Relaxed structures: SrGa2H2

One point defect at a time was put into SrGa2H2: Ga vacancy; Sr vacancy; H interstitial. The perfect cell has 30 atoms. Its lattice was held, and the atoms relaxed.

SrGa2H2 (P-3m1), relaxed in PBE (GPAW):
{"group": "P-3m1", "cell": {"a": 4.433, "c": 4.726}, "sites": [["Ga", "2d", "1/3", "2/3", 0.4679], ["H", "2d", "1/3", "2/3", 0.0987], ["Sr", "1a", 0, 0, 0]]}

A neutral Ga vacancy in SrGa2H2 (P-3m1), 30-atom cell, relaxed in PBE (GPAW):
{"group": "P31m", "cell": {"a": 7.677, "c": 9.452}, "sites": [["Ga", "1a", 0, 0, 0.7415], ["Ga", "2b", "1/3", "2/3", 0.2363], ["Ga", "2b", "1/3", "2/3", 0.7337], ["Ga", "3c", 0, 0.3185, 0.264], ["Ga", "3c", 0, 0.3369, 0.7666], ["H", "1a", 0, 0, 0.0023], ["H", "1a", 0, 0, 0.5506], ["H", "2b", "1/3", "2/3", 0.0516], ["H", "2b", "1/3", "2/3", 0.5488], ["H", "3c", 0, 0.3203, 0.4497], ["H", "3c", 0, 0.3422, 0.9497], ["Sr", "3c", 0, 0.6687, 0.5123], ["Sr", "3c", 0, 0.6852, 0.0016]]}

A neutral Sr vacancy in SrGa2H2 (P-3m1), 30-atom cell, relaxed in PBE (GPAW):
{"group": "P-31m", "cell": {"a": 7.677, "c": 9.452}, "sites": [["Ga", "6k", 0, 0.3246, 0.2257], ["Ga", "6k", 0, 0.336, 0.7327], ["H", "6k", 0, 0.3362, 0.5473], ["H", "6k", 0, 0.3417, 0.0469], ["Sr", "1b", 0, 0, 0.5], ["Sr", "2c", "1/3", "2/3", 0], ["Sr", "2d", "1/3", "2/3", 0.5]]}

A neutral H interstitial in SrGa2H2 (P-3m1), 30-atom cell, relaxed in PBE (GPAW):
31
Lattice="6.6488 3.8387 0 6.6488 -3.8387 0 0 0 -9.4524" pbc="T T T"
H 2.245 -1.23 -9.051
H 4.49 2.559 -9.051
H 6.573 -1.323 -8.948
Ga 2.229 -1.191 -7.303
Ga 7.008 -1.072 -7.298
Ga 4.515 2.526 -7.303
Ga 10.828 1.133 -6.928
Ga 2.344 1.297 -6.948
Ga 6.728 1.381 -6.948
H 5.686 -1.835 -6.53
H 10.928 1.191 -5.164
H 2.285 1.306 -5.202
H 6.706 1.326 -5.202
Sr 6.67 -3.804 -4.731
Sr 4.473 0.001 -4.731
Sr 8.855 -0.006 -4.593
H 6.662 -1.272 -4.276
H 2.232 -1.238 -4.27
H 4.476 2.553 -4.27
Ga 6.666 -1.269 -2.515
Ga 2.244 -1.247 -2.518
Ga 4.474 2.567 -2.518
Ga 4.462 -2.542 -2.261
Ga 8.893 -2.536 -2.25
Ga 6.683 1.292 -2.25
H 4.475 -2.535 -0.491
H 8.884 -2.511 -0.493
H 6.7 1.272 -0.493
Sr 0.04 0 -0.093
Sr 4.452 0.035 -0.093
Sr 8.959 0.054 -0.139
